Relaxed structures: HfTiO4

Biaxial strain was applied to HfTiO4 in the (001) plane. Positive strain is tensile. Indices refer to the conventional cell of the ordered crystal (Pc). The atoms and the rest of the lattice relaxed, so that the only stress is the imposed one.

HfTiO4 (Pc), -0.8% biaxial strain in the (001) plane, relaxed in PBEsol:
{"group": "Pc", "cell": {"a": 4.893, "b": 4.906, "c": 5.349, "beta": 96.21}, "sites": [["Hf", "2a", 0.7434, 0.2834, 0.9642], ["O", "2a", 0.0094, 0.4505, 0.297], ["O", "2a", 0.3765, 0.0465, 0.8882], ["O", "2a", 0.5029, 0.4572, 0.642], ["O", "2a", 0.8858, 0.058, 0.6569], ["Ti", "2a", 0.2081, 0.2223, 0.5516]]}

HfTiO4 (Pc), -1.6% biaxial strain in the (001) plane, relaxed in PBEsol:
{"group": "Pc", "cell": {"a": 4.854, "b": 4.867, "c": 5.386, "beta": 95.81}, "sites": [["Hf", "2a", 0.7438, 0.283, 0.9638], ["O", "2a", 0.0114, 0.4501, 0.2967], ["O", "2a", 0.3753, 0.0453, 0.8866], ["O", "2a", 0.5029, 0.4616, 0.6459], ["O", "2a", 0.8836, 0.0596, 0.6542], ["Ti", "2a", 0.209, 0.2249, 0.5527]]}

HfTiO4 (Pc), -2.4% biaxial strain in the (001) plane, relaxed in PBEsol:
{"group": "Pc", "cell": {"a": 4.814, "b": 4.827, "c": 5.423, "beta": 95.5}, "sites": [["Hf", "2a", 0.7444, 0.2828, 0.9634], ["O", "2a", 0.0133, 0.4493, 0.2964], ["O", "2a", 0.3741, 0.0446, 0.8852], ["O", "2a", 0.5029, 0.4658, 0.6494], ["O", "2a", 0.8814, 0.0612, 0.652], ["Ti", "2a", 0.2099, 0.227, 0.5536]]}

HfTiO4 (Pc), -2.4% biaxial strain in the (001) plane, other dimensions held, relaxed in PBEsol:
{"group": "Pc", "cell": {"a": 4.814, "b": 4.827, "c": 5.311, "beta": 96.53}, "sites": [["Hf", "2a", 0.7456, 0.2843, 0.965], ["O", "2a", 0.0132, 0.4505, 0.2924], ["O", "2a", 0.3765, 0.0451, 0.8856], ["O", "2a", 0.4997, 0.4677, 0.6495], ["O", "2a", 0.8814, 0.0626, 0.6536], ["Ti", "2a", 0.2095, 0.225, 0.5539]]}
